Computed properties of ZrNbVW (F-43m)

ZrNbVW was built from TiNbVW (F-43m) by replacing Ti by Zr.

How was it computed?
r2SCAN: meta-GGA DFT (our DFT code), gave the structure
HSE06: hybrid DFT (our DFT code), relaxed for itself

Computing times, on virtual CPUs of a shared AMD EPYC server
Method | k-points | One run
r2SCAN (our DFT code) | 11×11×11 | 38 s on 1 CPU
mBEEF (VASP) | 11×11×11 | not given
r2SCAN+D3(BJ) (our DFT code) | 11×11×11 | 19 s on 1 CPU
HSE06 (our DFT code) | 9×9×9 | 53 s on 4 CPUs
One run is the wall time to compute the 4-atom cell from scratch, at fixed geometry with those k-points, plus any analysis of its bands, orbitals and charges, which differs between methods.

The plasma energy is the unscreened one, from the bands' slopes on the Fermi surface, which was sampled on a fine grid of its own, and not on the k-mesh. It is not the plasmon's energy, which is shifted by transitions between bands. Among metals that have been measured, Drude fits to optical data mostly come within 10% of such values for simple and noble metals. They are up to about 40% lower for transition metals and their compounds, and lower still for strongly correlated ones. Spin-orbit coupling can matter with W: in tests on metals with 5d elements, it lowered the plasma energy by 5% typically and 17% at most. The resistivity is only the part that phonons cause in a perfect, ordered crystal, by the Boltzmann equation with harmonic phonons and no thermal expansion. In tests, half of 74 compounds measured 1.1 to 2 times r2SCAN's value, or 1.2 to 2.1 times PBEsol's, in part from their defects. A quarter measured more, carbides often several times as much, and a few about a third less than was computed. Spin-orbit coupling is left out, and can matter with W: in tests with Ta, W, Re, Ir and Pt, leaving it out put the resistivity 4 to 36% low. With a mean free path under about 3 nm a real metal's resistivity begins to saturate. That is left out, and may be why PBEsol puts titanium's and vanadium's about 25% high. Vanadium's is 60% high in r2SCAN, which makes its coupling too strong. HSE06 tends to make a metal's bands too wide and its moments too large, so a GGA is often nearer to measurement.

Where are the atoms?
The crystal is cubic, F-43m (No. 216), with a = 6.491 Å. Its sites are Zr 4a (0, 0, 0); V 4d (1/4, 1/4, 3/4); Nb 4c (1/4, 1/4, 1/4); W 4b (0, 0, 1/2).

What is known of its stability?
At 0 K, r2SCAN finds no imaginary vibration in a supercell of 256 atoms. In r2SCAN it is unstable against its elements.

What does the calculation predict?
Property | Method and value
Formation energy (eV/atom) | r2SCAN gives 0.135, HSE06 gives 0.181
Volume per atom (Å³) | r2SCAN gives 17.10, HSE06 gives 16.93
Resistivity from phonons at 300 K (mean over directions), in μΩ cm | r2SCAN gives 35.8
Drude plasma energy (mean over directions), in eV | r2SCAN gives 6.73

It has no band gap in r2SCAN. It has none in HSE06 either.